Relaxed structures: Ag2TeS3

In Ag2TeS3, every Ag atom was replaced by Li, K or Au. Each began in the structure of Ag2TeS3, and the atoms and the lattice relaxed within its symmetry.

Ag2TeS3 (Cc), relaxed in PBEsol:
{"group": "Cc", "cell": {"a": 6.801, "b": 11.357, "c": 7.489, "beta": 114.93}, "sites": [["Ag", "4a", 0.0003, 0.2751, 0.5292], ["Ag", "4a", 0.4922, 0.45, 0.4866], ["S", "4a", 0.2225, 0.3758, 0.8511], ["S", "4a", 0.2438, 0.0474, 0.8064], ["S", "4a", 0.2732, 0.2697, 0.3823], ["Te", "4a", 0.4894, 0.0996, 0.5214]]}

Li2TeS3 (Cc), relaxed in r2SCAN (doubtful: it relaxed to a cell whose proportions differ from the given one's by over 8%):
{"group": "Cc", "cell": {"a": 6.639, "b": 11.372, "c": 7.388, "beta": 112.42}, "sites": [["Li", "4a", 0.0011, 0.053, 0.01], ["Li", "4a", 0.487, 0.2203, 0.0212], ["S", "4a", 0.2348, 0.3864, 0.8443], ["S", "4a", 0.2424, 0.0535, 0.8226], ["S", "4a", 0.2705, 0.2667, 0.3729], ["Te", "4a", 0.4855, 0.0987, 0.506]]}

K2TeS3 (Cc), relaxed in r2SCAN:
{"group": "Cc", "cell": {"a": 7.445, "b": 13.018, "c": 8.175, "beta": 106.99}, "sites": [["K", "4a", 0.0013, 0.2461, 0.4374], ["K", "4a", 0.0115, 0.085, 0.9379], ["S", "4a", 0.2194, 0.2786, 0.1625], ["S", "4a", 0.2232, 0.4367, 0.6721], ["S", "4a", 0.289, 0.0817, 0.6725], ["Te", "4a", 0.0341, 0.4229, 0.0406]]}

Au2TeS3 (Cc), relaxed in r2SCAN:
{"group": "Cc", "cell": {"a": 7.034, "b": 11.685, "c": 8.077, "beta": 112.1}, "sites": [["Au", "4a", 0.3051, 0.3495, 0.5667], ["Au", "4a", 0.3435, 0.0005, 0.062], ["S", "4a", 0.2507, 0.2185, 0.7587], ["S", "4a", 0.3558, 0.1006, 0.3165], ["S", "4a", 0.379, 0.4873, 0.3998], ["Te", "4a", 0.2215, 0.3503, 0.9733]]}

K2TeS3 (Cc), held on the lattice of Ag2TeS3, relaxed in PBEsol:
{"group": "Cc", "cell": {"a": 6.801, "b": 11.357, "c": 7.488, "beta": 114.93}, "sites": [["K", "4a", 0.0226, 0.0812, 0.0262], ["K", "4a", 0.4833, 0.265, 0.085], ["S", "4a", 0.2026, 0.4204, 0.815], ["S", "4a", 0.2243, 0.2382, 0.3367], ["S", "4a", 0.3024, 0.0786, 0.8103], ["Te", "4a", 0.4862, 0.087, 0.5039]]}
